Relaxed structures: GeSiCSn

In GeSiCSn, every Ge atom was replaced by Pt or Pb. Each began in the structure of GeSiCSn, and the atoms and the lattice relaxed within its symmetry.

GeSiCSn (P3m1), unstable to distortion according to a learned potential, relaxed in vdW-DF2 (SIESTA):
{"group": "P3m1", "cell": {"a": 3.52, "c": 16.092}, "sites": [["C", "1b", "1/3", "2/3", 0.9111], ["C", "1c", "2/3", "1/3", 0.7551], ["Ge", "1b", "1/3", "2/3", 0.3728], ["Ge", "1c", "2/3", "1/3", 0.1352], ["Si", "1b", "1/3", "2/3", 0.2149], ["Si", "1b", "1/3", "2/3", 0.7902], ["Sn", "1c", "2/3", "1/3", 0.6074], ["Sn", "1c", "2/3", "1/3", 0.9633]]}

PtSiCSn (P3m1), relaxed in rev-vdW-DF2 (Quantum ESPRESSO):
{"group": "P3m1", "cell": {"a": 3.267, "c": 14.077}, "sites": [["C", "1b", "1/3", "2/3", 0.8929], ["C", "1c", "2/3", "1/3", 0.7201], ["Pt", "1b", "1/3", "2/3", 0.4273], ["Pt", "1c", "2/3", "1/3", 0.1588], ["Si", "1b", "1/3", "2/3", 0.2597], ["Si", "1b", "1/3", "2/3", 0.7621], ["Sn", "1c", "2/3", "1/3", 0.5623], ["Sn", "1c", "2/3", "1/3", 0.9667]]}

PtSiCSn (P3m1), relaxed in vdW-DF2 (SIESTA):
{"group": "P3m1", "cell": {"a": 3.46, "c": 14.371}, "sites": [["C", "1b", "1/3", "2/3", 0.8952], ["C", "1c", "2/3", "1/3", 0.7224], ["Pt", "1b", "1/3", "2/3", 0.4265], ["Pt", "1c", "2/3", "1/3", 0.1619], ["Si", "1b", "1/3", "2/3", 0.2569], ["Si", "1b", "1/3", "2/3", 0.7639], ["Sn", "1c", "2/3", "1/3", 0.559], ["Sn", "1c", "2/3", "1/3", 0.9642]]}

PbSiCSn (P3m1), unstable to distortion according to a learned potential, relaxed in rev-vdW-DF2 (Quantum ESPRESSO):
{"group": "P3m1", "cell": {"a": 3.316, "c": 17.327}, "sites": [["C", "1b", "1/3", "2/3", 0.882], ["C", "1c", "2/3", "1/3", 0.7422], ["Pb", "1b", "1/3", "2/3", 0.426], ["Pb", "1c", "2/3", "1/3", 0.1188], ["Si", "1b", "1/3", "2/3", 0.2595], ["Si", "1b", "1/3", "2/3", 0.774], ["Sn", "1c", "2/3", "1/3", 0.6111], ["Sn", "1c", "2/3", "1/3", 0.9363]]}

PbSiCSn (P3m1), unstable to distortion according to a learned potential, relaxed in vdW-DF2 (SIESTA):
{"group": "P3m1", "cell": {"a": 3.426, "c": 19.149}, "sites": [["C", "1b", "1/3", "2/3", 0.8793], ["C", "1c", "2/3", "1/3", 0.7491], ["Pb", "1b", "1/3", "2/3", 0.4216], ["Pb", "1c", "2/3", "1/3", 0.0996], ["Si", "1b", "1/3", "2/3", 0.2634], ["Si", "1b", "1/3", "2/3", 0.7795], ["Sn", "1c", "2/3", "1/3", 0.6258], ["Sn", "1c", "2/3", "1/3", 0.9315]]}

PtSiCSn (P3m1), held on the lattice of GeSiCSn, relaxed in rev-vdW-DF2 (Quantum ESPRESSO):
{"group": "P3m1", "cell": {"a": 3.353, "c": 15.172}, "sites": [["C", "1b", "1/3", "2/3", 0.8825], ["C", "1c", "2/3", "1/3", 0.7172], ["Pt", "1b", "1/3", "2/3", 0.4306], ["Pt", "1c", "2/3", "1/3", 0.1769], ["Si", "1b", "1/3", "2/3", 0.2687], ["Si", "1b", "1/3", "2/3", 0.7575], ["Sn", "1c", "2/3", "1/3", 0.5602], ["Sn", "1c", "2/3", "1/3", 0.9564]]}

PtSiCSn (P3m1), held on the lattice of GeSiCSn, relaxed in vdW-DF2 (SIESTA):
{"group": "P3m1", "cell": {"a": 3.52, "c": 16.078}, "sites": [["C", "1b", "1/3", "2/3", 0.8637], ["C", "1c", "2/3", "1/3", 0.7085], ["Pt", "1b", "1/3", "2/3", 0.4415], ["Pt", "1c", "2/3", "1/3", 0.2082], ["Si", "1b", "1/3", "2/3", 0.2888], ["Si", "1b", "1/3", "2/3", 0.7462], ["Sn", "1c", "2/3", "1/3", 0.5595], ["Sn", "1c", "2/3", "1/3", 0.9337]]}
